Computed properties of Au2SnSb (Imma)

This crystal was modelled from Au2SnSb (R-3m) by rearranging the Sn and Sb atoms into a pattern of space group Imma.

Method
Structure relaxed by r2SCAN in the program VASP. Relaxed separately: PBEsol (VASP).

Computing times, on virtual CPUs of a shared Intel Xeon server
Method | k-points | One run
r2SCAN (VASP) | 5×5×5 | not given
r2SCAN (GPAW) | 5×5×5 | 29 min on 8 CPUs
PBEsol (VASP) | 5×5×5 | not given
MS-PBEl (VASP) | 5×5×5 | not given
One run is the wall time to compute the 16-atom cell from scratch, at fixed geometry with those k-points, plus any analysis of its bands, orbitals and charges, which differs between methods.

A machine-learned potential finds that this structure, once disturbed, distorts and gains at least 31 meV per atom. In a related crystal, the density of states within 0.4 eV of E_F still moved on a denser k-mesh. The density of states is a broadened average over interpolated bands, and can be 20% or more from the value at the Fermi level itself. A review of the runs doubts the density of states from PBEsol (VASP), r2SCAN (VASP) and MS-PBEl (VASP), as the k-mesh, or the interpolation on it, may be too coarse.

Structure
{"space_group": "Imma (No. 74)", "abc_angstrom": [8.005, 11.39, 8.114], "angles": [90, 90, 90], "sites": [["Sn", "4d", 0.25, 0.25, 0.75], ["Sn", "4a", 0, 0, 0], ["Sb", "4b", 0, 0, 0.5], ["Sb", "4c", 0.25, 0.25, 0.25], ["Au", "8g", 0.25, 0.0003, 0.25], ["Au", "4e", 0, 0.25, 0.4991], ["Au", "4e", 0, 0.25, 0.0002]]}

Properties
Property | Method and value
Formation energy (eV/atom) | r2SCAN gives −0.064, PBEsol gives −0.104
Volume per atom (Å³) | r2SCAN gives 23.12, PBEsol gives 22.55
Density of states within 0.4 eV of E_F (states/eV per atom) | r2SCAN gives 0.41, PBEsol gives 0.43

It has no band gap in r2SCAN. The machine-learned potential PET-OMAD-S has no result, as it relaxes the crystal to another structure.